Relaxed structures: Y6RuIn2

In Y6RuIn2, one Y atom in 18 (14-fold site) was replaced by Zr or Gd. All runs used one cell of 27 atoms, in which the atoms and the lattice relaxed.

Y6RuIn2 (P31m), relaxed in PBEsol:
{"group": "P31m", "cell": {"a": 8.492, "c": 3.822}, "sites": [["In", "2b", "1/3", "2/3", 0.5001], ["Ru", "1a", 0, 0, 0.9999], ["Y", "3c", 0, 0.3925, 0], ["Y", "3c", 0, 0.7585, 0.5]]}

Zr substituting for Y (14-fold site) in Y6RuIn2 (P31m), 1 in 18, relaxed in PBEsol:
27
Lattice="4.265 -7.3109 -3.8033 -8.5236 0 -3.7963 4.265 7.3109 -3.8033" pbc="T T T"
Y 1.063 -1.723 -9.563
Y 1.063 1.723 -9.563
Y -2.119 0 -9.453
Ru 8.226 0 -7.664
Y -1.579 -2.89 -7.617
Ru 0.015 0 -7.623
Y 3.409 0 -7.599
Y -1.579 2.89 -7.617
In -4.234 -2.476 -5.812
In -4.234 2.476 -5.812
In 0.009 -4.88 -5.67
Y 1.037 -1.74 -5.671
Y -2.054 0 -5.73
Y 1.037 1.74 -5.671
In 0.009 4.88 -5.67
In 4.264 -2.479 -5.63
In 4.264 2.479 -5.63
Y 2.554 -4.524 -3.831
Y -1.69 -2.84 -3.755
Y -4.947 0 -3.803
Y 3.38 0 -3.795
Y -1.69 2.84 -3.755
Y 2.554 4.524 -3.831
Ru -0.191 0 -3.723
Y 1.039 -1.734 -1.868
Zr -2.037 0 -1.921
Y 1.039 1.734 -1.868

Gd substituting for Y (14-fold site) in Y6RuIn2 (P31m), 1 in 18, spin-polarized, relaxed in PBEsol:
27
Lattice="4.2445 -7.3626 -3.8187 -8.4892 0 -3.8189 4.2445 7.3626 -3.8187" pbc="T T T"
Y -2.055 0 -9.56
Y 1.025 -1.777 -9.542
Y 1.025 1.777 -9.542
Y -1.677 -2.872 -7.635
Ru -0.03 0 -7.639
Y 3.348 0 -7.65
Y -1.677 2.872 -7.635
In -0.012 -4.894 -5.73
In -4.249 -2.457 -5.711
In 4.242 -2.45 -5.742
Y 1.023 -1.774 -5.736
Y -2.056 0 -5.714
Y 1.023 1.774 -5.736
In -4.249 2.457 -5.711
In 4.242 2.45 -5.742
In -0.012 4.894 -5.73
Y 2.582 -4.464 -3.828
Y -1.669 -2.889 -3.812
Ru -8.478 0 -3.826
Y -5.16 0 -3.806
Ru 0.021 0 -3.811
Y 3.325 0 -3.819
Y -1.669 2.889 -3.812
Y 2.582 4.464 -3.828
Y 1.039 -1.795 -1.906
Gd -2.012 0 -1.91
Y 1.039 1.795 -1.906
